Relaxed structures: RuPt

In RuPt, every Ru atom was replaced by Fe or Rh. Each began in the structure of RuPt, and the atoms and the lattice relaxed within its symmetry.

RuPt (P4/mmm), relaxed in MS-PBEl (VASP):
{"group": "P4/mmm", "cell": {"a": 2.696, "c": 3.887}, "sites": [["Pt", "1d", 0.5, 0.5, 0.5], ["Ru", "1a", 0, 0, 0]]}

FePt (P4/mmm), spin-polarized, relaxed in MS-PBEl (VASP):
{"group": "P4/mmm", "cell": {"a": 2.703, "c": 3.74}, "sites": [["Fe", "1a", 0, 0, 0], ["Pt", "1d", 0.5, 0.5, 0.5]]}

FePt (P4/mmm), spin-polarized, relaxed in HSE06 (our DFT code):
{"group": "P4/mmm", "cell": {"a": 2.759, "c": 3.738}, "sites": [["Fe", "1a", 0, 0, 0], ["Pt", "1d", 0.5, 0.5, 0.5]]}

FePt (P4/mmm), spin-polarized, relaxed in vdW-DF-cx (SIESTA):
{"group": "P4/mmm", "cell": {"a": 2.7, "c": 3.733}, "sites": [["Fe", "1a", 0, 0, 0], ["Pt", "1d", 0.5, 0.5, 0.5]]}

RhPt (P4/mmm), relaxed in MS-PBEl (VASP):
{"group": "P4/mmm", "cell": {"a": 2.722, "c": 3.848}, "sites": [["Pt", "1d", 0.5, 0.5, 0.5], ["Rh", "1a", 0, 0, 0]]}

RhPt (P4/mmm), relaxed in r2SCAN+rVV10 (our DFT code):
{"group": "P4/mmm", "cell": {"a": 2.729, "c": 3.852}, "sites": [["Pt", "1d", 0.5, 0.5, 0.5], ["Rh", "1a", 0, 0, 0]]}

RhPt (P4/mmm), relaxed in vdW-DF-cx (SIESTA):
{"group": "P4/mmm", "cell": {"a": 2.738, "c": 3.857}, "sites": [["Pt", "1d", 0.5, 0.5, 0.5], ["Rh", "1a", 0, 0, 0]]}

FePt (P4/mmm), held on the lattice of RuPt, spin-polarized, relaxed in r2SCAN (our DFT code):
{"group": "P4/mmm", "cell": {"a": 2.712, "c": 3.903}, "sites": [["Fe", "1a", 0, 0, 0], ["Pt", "1d", 0.5, 0.5, 0.5]]}

FePt (P4/mmm), held on the lattice of RuPt, spin-polarized, relaxed in PBEsol (our DFT code):
{"group": "P4/mmm", "cell": {"a": 2.7, "c": 3.876}, "sites": [["Fe", "1a", 0, 0, 0], ["Pt", "1d", 0.5, 0.5, 0.5]]}

FePt (P4/mmm), held on the lattice of RuPt, spin-polarized, relaxed in MS-PBEl (VASP):
{"group": "P4/mmm", "cell": {"a": 2.696, "c": 3.886}, "sites": [["Fe", "1a", 0, 0, 0], ["Pt", "1d", 0.5, 0.5, 0.5]]}

FePt (P4/mmm), held on the lattice of RuPt, spin-polarized, relaxed in r2SCAN+rVV10 (our DFT code):
{"group": "P4/mmm", "cell": {"a": 2.703, "c": 3.89}, "sites": [["Fe", "1a", 0, 0, 0], ["Pt", "1d", 0.5, 0.5, 0.5]]}

FePt (P4/mmm), held on the lattice of RuPt, spin-polarized, relaxed in HSE06 (our DFT code):
{"group": "P4/mmm", "cell": {"a": 2.697, "c": 3.882}, "sites": [["Fe", "1a", 0, 0, 0], ["Pt", "1d", 0.5, 0.5, 0.5]]}

FePt (P4/mmm), held on the lattice of RuPt, spin-polarized, relaxed in vdW-DF-cx (SIESTA):
{"group": "P4/mmm", "cell": {"a": 2.713, "c": 3.893}, "sites": [["Fe", "1a", 0, 0, 0], ["Pt", "1d", 0.5, 0.5, 0.5]]}
